Relaxed structures: LiFeAl2O6

In LiFeAl2O6, one Fe atom in 5 was replaced by Mn, Co or Ru. All runs used one cell of 50 atoms, in which the atoms and the lattice relaxed.

LiFeAl2O6 (C2/m), spin-polarized, not the ground state, relaxed in HSE06:
{"group": "C2/m", "cell": {"a": 4.825, "b": 8.382, "c": 5.448, "beta": 112.24}, "sites": [["Al", "4h", 0, 0.1675, 0.5], ["Fe", "2d", 0, 0.5, 0.5], ["Li", "2a", 0, 0, 0], ["O", "4i", 0.2472, 0.5, 0.3101], ["O", "8j", 0.2474, 0.3393, 0.6923]]}

LiFeAl2O6 (C2/m), spin-polarized, not the ground state, relaxed in r2SCAN+rVV10:
{"group": "C2/m", "cell": {"a": 4.815, "b": 8.396, "c": 5.153, "beta": 110.26}, "sites": [["Al", "4h", 0, 0.1685, 0.5], ["Fe", "2d", 0, 0.5, 0.5], ["Li", "2a", 0, 0, 0], ["O", "4i", 0.243, 0, 0.6993], ["O", "8j", 0.2403, 0.3388, 0.7008]]}

Mn substituting for Fe in LiFeAl2O6 (C2/m), 1 in 5, spin-polarized, not the ground state, relaxed in HSE06:
{"group": "C2/m", "cell": {"a": 14.321, "b": 8.422, "c": 8.61, "beta": 99.6}, "sites": [["Al", "4g", 0, 0.3305, 0], ["Al", "8j", 0.101, 0.1721, 0.8018], ["Al", "8j", 0.2012, 0.3327, 0.601], ["Fe", "4i", 0.0998, 0.5, 0.7999], ["Fe", "4i", 0.1999, 0, 0.5996], ["Li", "2c", 0, 0, 0.5], ["Li", "4i", 0.0917, 0.5, 0.3292], ["Li", "4i", 0.202, 0, 0.0816], ["Mn", "2a", 0, 0, 0], ["O", "4i", 0.0126, 0, 0.788], ["O", "4i", 0.0888, 0.5, 0.0072], ["O", "4i", 0.1122, 0.5, 0.5852], ["O", "4i", 0.1864, 0, 0.8139], ["O", "4i", 0.2088, 0, 0.3902], ["O", "8j", 0.0111, 0.341, 0.7817], ["O", "8j", 0.0893, 0.1647, 0.0131], ["O", "8j", 0.112, 0.1612, 0.5859], ["O", "8j", 0.1895, 0.341, 0.8147], ["O", "8j", 0.2116, 0.3398, 0.3851]]}

Mn substituting for Fe in LiFeAl2O6 (C2/m), 1 in 5, spin-polarized, not the ground state, relaxed in PBEsol:
{"group": "C2/m", "cell": {"a": 14.427, "b": 8.435, "c": 8.43, "beta": 100.54}, "sites": [["Al", "4g", 0, 0.3301, 0], ["Al", "8j", 0.1005, 0.1706, 0.8017], ["Al", "8j", 0.2004, 0.3317, 0.6004], ["Fe", "4i", 0.1005, 0.5, 0.8015], ["Fe", "4i", 0.1995, 0, 0.5994], ["Li", "2c", 0, 0, 0.5], ["Li", "4i", 0.0943, 0.5, 0.3183], ["Li", "4i", 0.1989, 0, 0.0975], ["Mn", "2a", 0, 0, 0], ["O", "4i", 0.0118, 0, 0.7855], ["O", "4i", 0.0886, 0.5, 0.0142], ["O", "4i", 0.1119, 0.5, 0.5818], ["O", "4i", 0.1874, 0, 0.8168], ["O", "4i", 0.2098, 0, 0.3841], ["O", "8j", 0.0116, 0.3398, 0.7792], ["O", "8j", 0.0896, 0.1636, 0.0196], ["O", "8j", 0.1115, 0.1612, 0.5812], ["O", "8j", 0.1893, 0.3399, 0.8192], ["O", "8j", 0.2117, 0.3394, 0.3807]]}

Mn substituting for Fe in LiFeAl2O6 (C2/m), 1 in 5, spin-polarized, not the ground state, relaxed in r2SCAN:
{"group": "C2/m", "cell": {"a": 14.495, "b": 8.441, "c": 8.345, "beta": 101.2}, "sites": [["Al", "4g", 0, 0.33, 0], ["Al", "8j", 0.1008, 0.1715, 0.8025], ["Al", "8j", 0.2002, 0.3319, 0.6001], ["Fe", "4i", 0.1002, 0.5, 0.8009], ["Fe", "4i", 0.1989, 0, 0.5979], ["Li", "2c", 0, 0, 0.5], ["Li", "4i", 0.0966, 0.5, 0.3111], ["Li", "4i", 0.197, 0, 0.1022], ["Mn", "2a", 0, 0, 0], ["O", "4i", 0.0133, 0, 0.7821], ["O", "4i", 0.0882, 0.5, 0.0165], ["O", "4i", 0.1126, 0.5, 0.5799], ["O", "4i", 0.1865, 0, 0.8185], ["O", "4i", 0.2101, 0, 0.3811], ["O", "8j", 0.0119, 0.34, 0.7776], ["O", "8j", 0.0892, 0.1645, 0.0205], ["O", "8j", 0.1118, 0.1615, 0.5797], ["O", "8j", 0.1889, 0.3398, 0.82], ["O", "8j", 0.2124, 0.3395, 0.3797]]}

Mn substituting for Fe in LiFeAl2O6 (C2/m), 1 in 5, spin-polarized, not the ground state, relaxed in r2SCAN+rVV10:
{"group": "C2/m", "cell": {"a": 14.477, "b": 8.432, "c": 8.192, "beta": 102.42}, "sites": [["Al", "4g", 0, 0.3298, 0], ["Al", "8j", 0.1007, 0.1718, 0.8023], ["Al", "8j", 0.2001, 0.3316, 0.5999], ["Fe", "4i", 0.0999, 0.5, 0.8002], ["Fe", "4i", 0.1986, 0, 0.5975], ["Li", "2c", 0, 0, 0.5], ["Li", "4i", 0.0992, 0.5, 0.3031], ["Li", "4i", 0.1976, 0, 0.1014], ["Mn", "2a", 0, 0, 0], ["O", "4i", 0.0127, 0, 0.778], ["O", "4i", 0.0886, 0.5, 0.0209], ["O", "4i", 0.1121, 0.5, 0.5765], ["O", "4i", 0.1869, 0, 0.8219], ["O", "4i", 0.2097, 0, 0.3773], ["O", "8j", 0.0113, 0.3399, 0.7742], ["O", "8j", 0.0897, 0.1645, 0.0238], ["O", "8j", 0.1112, 0.1615, 0.5759], ["O", "8j", 0.1891, 0.3397, 0.8234], ["O", "8j", 0.2121, 0.3395, 0.3761]]}

Co substituting for Fe in LiFeAl2O6 (C2/m), 1 in 5, spin-polarized, not the ground state, relaxed in HSE06:
{"group": "C2/m", "cell": {"a": 14.295, "b": 8.376, "c": 8.659, "beta": 99.13}, "sites": [["Al", "4g", 0, 0.3322, 0], ["Al", "8j", 0.1006, 0.1677, 0.801], ["Al", "8j", 0.1996, 0.3325, 0.5995], ["Co", "2a", 0, 0, 0], ["Fe", "4i", 0.1014, 0.5, 0.8019], ["Fe", "4i", 0.1997, 0, 0.5997], ["Li", "2c", 0, 0, 0.5], ["Li", "4i", 0.0973, 0.5, 0.307], ["Li", "4i", 0.1902, 0, 0.1298], ["O", "4i", 0.0119, 0, 0.7916], ["O", "4i", 0.0895, 0.5, 0.0103], ["O", "4i", 0.1105, 0.5, 0.5898], ["O", "4i", 0.1896, 0, 0.8076], ["O", "4i", 0.2106, 0, 0.3869], ["O", "8j", 0.0118, 0.3392, 0.7866], ["O", "8j", 0.0891, 0.1599, 0.0153], ["O", "8j", 0.1109, 0.1606, 0.5854], ["O", "8j", 0.1892, 0.3387, 0.8138], ["O", "8j", 0.2114, 0.3395, 0.3864]]}

Co substituting for Fe in LiFeAl2O6 (C2/m), 1 in 5, spin-polarized, not the ground state, relaxed in PBEsol:
{"group": "C2/m", "cell": {"a": 14.375, "b": 8.414, "c": 8.488, "beta": 100.28}, "sites": [["Al", "4g", 0, 0.3311, 0], ["Al", "8j", 0.1008, 0.1691, 0.8016], ["Al", "8j", 0.1997, 0.3317, 0.5997], ["Co", "2a", 0, 0, 0], ["Fe", "4i", 0.1015, 0.5, 0.8024], ["Fe", "4i", 0.1996, 0, 0.5996], ["Li", "2c", 0, 0, 0.5], ["Li", "4i", 0.0976, 0.5, 0.3062], ["Li", "4i", 0.1926, 0, 0.1192], ["O", "4i", 0.0121, 0, 0.7871], ["O", "4i", 0.0895, 0.5, 0.0151], ["O", "4i", 0.1111, 0.5, 0.5849], ["O", "4i", 0.1892, 0, 0.8135], ["O", "4i", 0.2103, 0, 0.3833], ["O", "8j", 0.0118, 0.3395, 0.7818], ["O", "8j", 0.0891, 0.1618, 0.0189], ["O", "8j", 0.1109, 0.161, 0.5817], ["O", "8j", 0.1897, 0.3388, 0.8184], ["O", "8j", 0.2113, 0.3392, 0.3819]]}

Ru substituting for Fe in LiFeAl2O6 (C2/m), 1 in 5, spin-polarized, not the ground state, relaxed in HSE06:
{"group": "C2/m", "cell": {"a": 14.675, "b": 8.434, "c": 8.506, "beta": 99.78}, "sites": [["Al", "4h", 0, 0.165, 0.5], ["Al", "8j", 0.0998, 0.331, 0.2958], ["Al", "8j", 0.2015, 0.1676, 0.1011], ["Fe", "4i", 0.0961, 0, 0.2928], ["Fe", "4i", 0.2013, 0.5, 0.1], ["Li", "2b", 0, 0.5, 0], ["Li", "4i", 0.095, 0, 0.8251], ["Li", "4i", 0.2269, 0.5, 0.5509], ["O", "4i", 0.0137, 0.5, 0.2764], ["O", "4i", 0.087, 0, 0.5073], ["O", "4i", 0.1127, 0, 0.0809], ["O", "4i", 0.1876, 0.5, 0.3161], ["O", "4i", 0.2122, 0.5, 0.8894], ["O", "8j", 0.0108, 0.1591, 0.2774], ["O", "8j", 0.0884, 0.3298, 0.5116], ["O", "8j", 0.1148, 0.3388, 0.0819], ["O", "8j", 0.1853, 0.1585, 0.3151], ["O", "8j", 0.2126, 0.1606, 0.8827], ["Ru", "2d", 0, 0.5, 0.5]]}

Ru substituting for Fe in LiFeAl2O6 (C2/m), 1 in 5, spin-polarized, not the ground state, relaxed in PBEsol:
{"group": "C2/m", "cell": {"a": 14.638, "b": 8.457, "c": 8.427, "beta": 100.62}, "sites": [["Al", "4g", 0, 0.3349, 0], ["Al", "8j", 0.1001, 0.1699, 0.7958], ["Al", "8j", 0.2011, 0.3317, 0.6004], ["Fe", "4i", 0.096, 0.5, 0.7924], ["Fe", "4i", 0.1998, 0, 0.5978], ["Li", "2c", 0, 0, 0.5], ["Li", "4i", 0.1028, 0.5, 0.3003], ["Li", "4i", 0.2205, 0, 0.0613], ["O", "4i", 0.0132, 0, 0.7729], ["O", "4i", 0.0877, 0.5, 0.013], ["O", "4i", 0.1118, 0.5, 0.5802], ["O", "4i", 0.188, 0, 0.8171], ["O", "4i", 0.2119, 0, 0.3855], ["O", "8j", 0.0105, 0.3397, 0.7766], ["O", "8j", 0.0901, 0.1701, 0.0152], ["O", "8j", 0.1133, 0.1615, 0.5781], ["O", "8j", 0.1862, 0.3407, 0.8171], ["O", "8j", 0.2123, 0.3393, 0.3802], ["Ru", "2a", 0, 0, 0]]}

Ru substituting for Fe in LiFeAl2O6 (C2/m), 1 in 5, spin-polarized, not the ground state, relaxed in r2SCAN:
{"group": "C2/m", "cell": {"a": 14.717, "b": 8.457, "c": 8.329, "beta": 101.24}, "sites": [["Al", "4h", 0, 0.1651, 0.5], ["Al", "8j", 0.1003, 0.33, 0.2957], ["Al", "8j", 0.201, 0.168, 0.1002], ["Fe", "4i", 0.0971, 0, 0.2941], ["Fe", "4i", 0.2003, 0.5, 0.0988], ["Li", "2b", 0, 0.5, 0], ["Li", "4i", 0.1001, 0, 0.8063], ["Li", "4i", 0.216, 0.5, 0.5688], ["O", "4i", 0.014, 0.5, 0.2708], ["O", "4i", 0.0871, 0, 0.5153], ["O", "4i", 0.1125, 0, 0.0777], ["O", "4i", 0.1874, 0.5, 0.3193], ["O", "4i", 0.2124, 0.5, 0.8829], ["O", "8j", 0.0112, 0.1603, 0.2752], ["O", "8j", 0.0897, 0.3298, 0.5168], ["O", "8j", 0.114, 0.3381, 0.077], ["O", "8j", 0.1862, 0.1595, 0.3188], ["O", "8j", 0.2126, 0.161, 0.8787], ["Ru", "2d", 0, 0.5, 0.5]]}

Ru substituting for Fe in LiFeAl2O6 (C2/m), 1 in 5, spin-polarized, not the ground state, relaxed in r2SCAN+rVV10:
{"group": "C2/m", "cell": {"a": 14.679, "b": 8.446, "c": 8.177, "beta": 102.51}, "sites": [["Al", "4h", 0, 0.1654, 0.5], ["Al", "8j", 0.1005, 0.3296, 0.2961], ["Al", "8j", 0.2007, 0.1682, 0.0996], ["Fe", "4i", 0.0975, 0, 0.2946], ["Fe", "4i", 0.1998, 0.5, 0.0983], ["Li", "2b", 0, 0.5, 0], ["Li", "4i", 0.1023, 0, 0.798], ["Li", "4i", 0.2108, 0.5, 0.5797], ["O", "4i", 0.0136, 0.5, 0.2673], ["O", "4i", 0.0876, 0, 0.5203], ["O", "4i", 0.1118, 0, 0.0747], ["O", "4i", 0.1879, 0.5, 0.3221], ["O", "4i", 0.2119, 0.5, 0.878], ["O", "8j", 0.0111, 0.1605, 0.2725], ["O", "8j", 0.0906, 0.3302, 0.5212], ["O", "8j", 0.1132, 0.3381, 0.0731], ["O", "8j", 0.1869, 0.1597, 0.322], ["O", "8j", 0.2123, 0.1608, 0.8752], ["Ru", "2d", 0, 0.5, 0.5]]}
